Relaxed structures: WTiMo2S8

One point defect at a time was put into WTiMo2S8: Mo vacancy; W-on-Mo antisite. The perfect cell has 24 atoms. Its lattice was held, and the atoms relaxed.

A neutral Mo vacancy in WTiMo2S8 (Imm2), 24-atom cell, relaxed in r2SCAN+D3(BJ) (doubtful: the cell, or its vacuum, may be too small for this result):
23
Lattice="6.387 0 0 -3.1935 0 -5.5793 -1.5968 12.2022 2.7896" pbc="T T T"
S 0.001 1.474 -3.712
S 3.194 1.503 -3.734
Mo -0.001 6.212 -3.673
S 3.195 4.842 -2.213
W -3.196 12.182 -1.915
W 0.004 12.186 -1.917
S -0.001 4.662 -1.763
S 0 7.694 -1.749
S 3.193 7.86 -1.612
Mo -1.716 6.169 -0.964
Mo 1.716 6.167 -0.965
S 1.597 1.55 -0.933
S 4.792 1.551 -0.935
S -1.594 10.677 -0.937
S 1.595 10.682 -0.935
S 2.135 4.399 0.725
S 4.253 4.402 0.729
Ti -1.597 12.173 1.029
Ti 1.598 12.19 1.021
S 1.496 7.454 1.071
S 4.881 7.466 1.069
S 0.006 10.621 1.858
S 3.189 10.614 1.856

A neutral Mo vacancy in WTiMo2S8 (Imm2), 24-atom cell, relaxed in rVV10 (doubtful: the cell, or its vacuum, may be too small for this result):
23
Lattice="6.4791 0 0 -3.2395 0 -5.6563 -1.6198 12.2884 2.8282" pbc="T T T"
S 0.001 1.496 -3.756
S 3.24 1.531 -3.779
Mo -0.002 6.257 -3.727
S 3.24 4.862 -2.248
W -3.244 12.272 -1.934
W 0.006 12.275 -1.937
S -0.001 4.679 -1.792
S 0 7.756 -1.776
S 3.237 7.927 -1.636
Mo -1.739 6.206 -0.984
Mo 1.74 6.205 -0.983
S 1.619 1.57 -0.945
S 4.862 1.571 -0.947
S -1.617 10.743 -0.946
S 1.618 10.749 -0.942
S 2.157 4.421 0.737
S 4.325 4.423 0.737
Ti -1.62 12.257 1.042
Ti 1.622 12.28 1.033
S 1.518 7.518 1.081
S 4.954 7.523 1.078
S 0.007 10.691 1.885
S 3.234 10.684 1.884

A neutral W-on-Mo antisite in WTiMo2S8 (Imm2), 24-atom cell, relaxed in r2SCAN+D3(BJ):
24
Lattice="6.387 0 0 -3.1935 0 -5.5793 -1.5968 12.2022 2.7896" pbc="T T T"
W -1.597 0 -4.702
W 1.597 0 -4.702
S 0 1.51 -3.728
S 3.194 1.51 -3.728
W -3.193 6.101 -3.721
Mo 0 6.101 -3.715
S 0 4.56 -1.864
S 3.194 4.562 -1.869
S 0 7.643 -1.864
S 3.194 7.641 -1.868
Ti 0 0 -1.768
Ti 3.193 0 -1.768
S 1.597 1.565 -0.93
S 4.79 1.565 -0.93
Mo -1.592 6.101 -0.935
Mo 1.592 6.101 -0.935
S -1.597 10.693 -0.939
S 1.597 10.693 -0.939
S 1.593 4.561 0.928
S 4.794 4.561 0.928
S 1.593 7.639 0.927
S 4.794 7.639 0.927
S 0 10.638 1.859
S 3.193 10.638 1.859

A neutral W-on-Mo antisite in WTiMo2S8 (Imm2), 24-atom cell, relaxed in rVV10:
24
Lattice="6.4791 0 0 -3.2395 0 -5.6563 -1.6198 12.2884 2.8282" pbc="T T T"
W -1.62 -0.001 -4.763
W 1.62 0 -4.763
S 0 1.532 -3.777
S 3.24 1.532 -3.777
W -3.239 6.145 -3.772
Mo 0 6.145 -3.766
S 0 4.581 -1.889
S 3.24 4.583 -1.894
S 0 7.711 -1.889
S 3.24 7.709 -1.894
Ti 0 -0.001 -1.797
Ti 3.239 -0.001 -1.797
S 1.619 1.582 -0.946
S 4.859 1.582 -0.946
Mo -1.614 6.145 -0.948
Mo 1.614 6.145 -0.948
S -1.62 10.755 -0.949
S 1.62 10.755 -0.949
S 1.617 4.581 0.941
S 4.863 4.581 0.941
S 1.617 7.707 0.941
S 4.862 7.707 0.941
S 0 10.705 1.882
S 3.239 10.705 1.883
